Pb2Mg2S3Se (R-3m)

This crystal was built from Pb2Cd2S3Se (R-3m; itself made from Pb4S3Se by substitution) by replacing Cd by Mg.

Method
r2SCAN: meta-GGA DFT (our DFT code), gave the structure
HSE06: hybrid DFT (our DFT code), relaxed for itself
PBEsol: plane-wave DFT (our DFT code), relaxed for itself

Computing times, on virtual CPUs of a shared AMD EPYC server
Method | k-points | One run
r2SCAN (our DFT code) | 11×11×11 | 1.9 min on 1 CPU
PBEsol (our DFT code) | 11×11×11 | 1.9 min on 1 CPU
mBEEF (VASP) | 11×11×11 | not given
DD-RSH-CAM+SOC (our DFT code) | 6×6×6 | 2.3 min on 16 CPUs
HSE06 (our DFT code) | 10×10×10 | 40 s on 16 CPUs
One run is the wall time to compute the 8-atom cell from scratch, at fixed geometry with those k-points, plus any analysis of its bands, orbitals and charges, which differs between methods. One run of DD-RSH-CAM+SOC (our DFT code) leaves out the run for its permittivity.

Spin-orbit coupling is left out of the properties listed below, though the crystal holds Pb. The formation energy's elemental references include the S8 molecule.

Structure
data_Pb2Mg2S3Se
_symmetry_space_group_name_H-M 'R-3m'
_symmetry_Int_Tables_number 166
_cell_length_a 3.955
_cell_length_b 3.955
_cell_length_c 40.155
_cell_angle_alpha 90
_cell_angle_beta 90
_cell_angle_gamma 120
loop_
_atom_site_label
_atom_site_fract_x
_atom_site_fract_y
_atom_site_fract_z
S1 0 0 0.2374
S2 0 0 0.5
Se1 0 0 0
Mg1 0 0 0.1305
Pb1 0 0 0.3822

Mg has 6 S at 2.67 to 2.71 Å; Pb has 3 S at 2.96 and 3 Se at 3.01 Å.

Properties
Property | r2SCAN | HSE06 | PBEsol
Band gap (eV) | 0.64 | 0.84 | 0.30
Formation energy (eV/atom) | −1.098 | −0.997 | −0.946
Volume per atom (Å³) | 22.67 | 22.56 | 22.12
Harmonic-mean electron mass (m_e) | 0.382 | 0.362 | n/a
Harmonic-mean hole mass (m_e) | 0.32 | 0.30 | n/a
Highest TO phonon at Γ (cm⁻¹) | 328 | n/a | 320

In r2SCAN the gap is indirect; the valence edge is mainly S p, Se p and Pb s; the conduction edge is mainly Pb p and S p.

Stability
At 0 K, r2SCAN finds no imaginary vibration at the zone centre.